Relaxed structures: Cs2Au2I3Cl3

A uniaxial stress strained Cs2Au2I3Cl3 along [001]. Positive strain is tensile. Indices refer to the conventional cell of the ordered crystal (Fmm2). On the tetragonal axes of the simpler crystal in which Cl and I aren't told apart, [001] is of the type <110>. The atoms and the rest of the lattice relaxed, so that the only stress is the imposed one.

Cs2Au2I3Cl3 (Fmm2), unstable to distortion according to a learned potential, relaxed in PBE (Quantum ESPRESSO):
{"group": "Fmm2", "cell": {"a": 11.642, "b": 11.692, "c": 11.523}, "sites": [["Au", "4a", 0, 0, 0.007], ["Au", "4a", 0, 0, 0.4939], ["Cl", "4a", 0, 0, 0.2138], ["Cl", "8c", 0, 0.1986, 0.4909], ["Cs", "8b", 0.25, 0.25, 0.2572], ["I", "4a", 0, 0, 0.7771], ["I", "8d", 0.2328, 0, 0.0061]]}

Cs2Au2I3Cl3 (Fmm2), -1.2% uniaxial strain along [001], relaxed in PBE (Quantum ESPRESSO):
{"group": "Fmm2", "cell": {"a": 11.669, "b": 11.726, "c": 11.386}, "sites": [["Au", "4a", 0, 0, 0.0074], ["Au", "4a", 0, 0, 0.4932], ["Cl", "4a", 0, 0, 0.2168], ["Cl", "8c", 0, 0.1982, 0.4904], ["Cs", "8b", 0.25, 0.25, 0.2573], ["I", "4a", 0, 0, 0.7746], ["I", "8d", 0.2318, 0, 0.0062]]}

Cs2Au2I3Cl3 (Fmm2), +1.2% uniaxial strain along [001], relaxed in PBE (Quantum ESPRESSO):
{"group": "Fmm2", "cell": {"a": 11.62, "b": 11.66, "c": 11.662}, "sites": [["Au", "4a", 0, 0, 0.0065], ["Au", "4a", 0, 0, 0.4948], ["Cl", "4a", 0, 0, 0.2107], ["Cl", "8c", 0, 0.199, 0.4915], ["Cs", "8b", 0.25, 0.25, 0.257], ["I", "4a", 0, 0, 0.7794], ["I", "8d", 0.2336, 0, 0.0057]]}

Cs2Au2I3Cl3 (Fmm2), +2.4% uniaxial strain along [001], relaxed in PBE (Quantum ESPRESSO):
{"group": "Fmm2", "cell": {"a": 11.602, "b": 11.63, "c": 11.801}, "sites": [["Au", "4a", 0, 0, 0.0061], ["Au", "4a", 0, 0, 0.4957], ["Cl", "4a", 0, 0, 0.2078], ["Cl", "8c", 0, 0.1994, 0.4923], ["Cs", "8b", 0.25, 0.25, 0.2567], ["I", "4a", 0, 0, 0.7817], ["I", "8d", 0.2343, 0, 0.0054]]}

Cs2Au2I3Cl3 (Fmm2), +2.4% uniaxial strain along [001], other dimensions held, relaxed in PBE (Quantum ESPRESSO):
{"group": "Fmm2", "cell": {"a": 11.644, "b": 11.692, "c": 11.801}, "sites": [["Au", "4a", 0, 0, 0.006], ["Au", "4a", 0, 0, 0.4953], ["Cl", "4a", 0, 0, 0.2076], ["Cl", "8c", 0, 0.1983, 0.4919], ["Cs", "8b", 0.25, 0.25, 0.2575], ["I", "4a", 0, 0, 0.7815], ["I", "8d", 0.2334, 0, 0.0054]]}
